Relaxed structures: Sr3V2O7

Hydrostatic pressure was applied to Sr3V2O7. The atoms and the lattice relaxed at each pressure.

Sr3V2O7 (I4/mmm), at 1.5 GPa, spin-polarized, relaxed in r2SCAN (VASP):
{"group": "I4/mmm", "cell": {"a": 3.838, "c": 20.089}, "sites": [["O", "2b", 0, 0, 0.5], ["O", "4e", 0, 0, 0.3076], ["O", "8g", 0, 0.5, 0.095], ["Sr", "2a", 0, 0, 0], ["Sr", "4e", 0, 0, 0.184], ["V", "4e", 0, 0, 0.4043]]}

Sr3V2O7 (I4/mmm), at 1.5 GPa, spin-polarized, relaxed in PBEsol (Quantum ESPRESSO) (doubtful):
{"group": "I4/mmm", "cell": {"a": 3.784, "c": 20.058}, "sites": [["O", "2b", 0, 0, 0.5], ["O", "4e", 0, 0, 0.3069], ["O", "8g", 0, 0.5, 0.0951], ["Sr", "2a", 0, 0, 0], ["Sr", "4e", 0, 0, 0.1848], ["V", "4e", 0, 0, 0.4048]]}

Sr3V2O7 (I4/mmm), at 3 GPa, spin-polarized, relaxed in r2SCAN (VASP):
{"group": "I4/mmm", "cell": {"a": 3.826, "c": 20.031}, "sites": [["O", "2b", 0, 0, 0.5], ["O", "4e", 0, 0, 0.3073], ["O", "8g", 0, 0.5, 0.0952], ["Sr", "2a", 0, 0, 0], ["Sr", "4e", 0, 0, 0.1841], ["V", "4e", 0, 0, 0.4042]]}

Sr3V2O7 (I4/mmm), at 3 GPa, spin-polarized, relaxed in PBEsol (Quantum ESPRESSO) (doubtful):
{"group": "I4/mmm", "cell": {"a": 3.774, "c": 19.997}, "sites": [["O", "2b", 0, 0, 0.5], ["O", "4e", 0, 0, 0.3067], ["O", "8g", 0, 0.5, 0.0952], ["Sr", "2a", 0, 0, 0], ["Sr", "4e", 0, 0, 0.185], ["V", "4e", 0, 0, 0.4047]]}

Sr3V2O7 (I4/mmm), at 4.5 GPa, spin-polarized, relaxed in r2SCAN (VASP):
{"group": "I4/mmm", "cell": {"a": 3.813, "c": 19.994}, "sites": [["O", "2b", 0, 0, 0.5], ["O", "4e", 0, 0, 0.3071], ["O", "8g", 0, 0.5, 0.0953], ["Sr", "2a", 0, 0, 0], ["Sr", "4e", 0, 0, 0.1844], ["V", "4e", 0, 0, 0.4041]]}

Sr3V2O7 (I4/mmm), at 4.5 GPa, spin-polarized, relaxed in PBEsol (Quantum ESPRESSO) (doubtful):
{"group": "I4/mmm", "cell": {"a": 3.764, "c": 19.937}, "sites": [["O", "2b", 0, 0, 0.5], ["O", "4e", 0, 0, 0.3065], ["O", "8g", 0, 0.5, 0.0952], ["Sr", "2a", 0, 0, 0], ["Sr", "4e", 0, 0, 0.185], ["V", "4e", 0, 0, 0.4046]]}
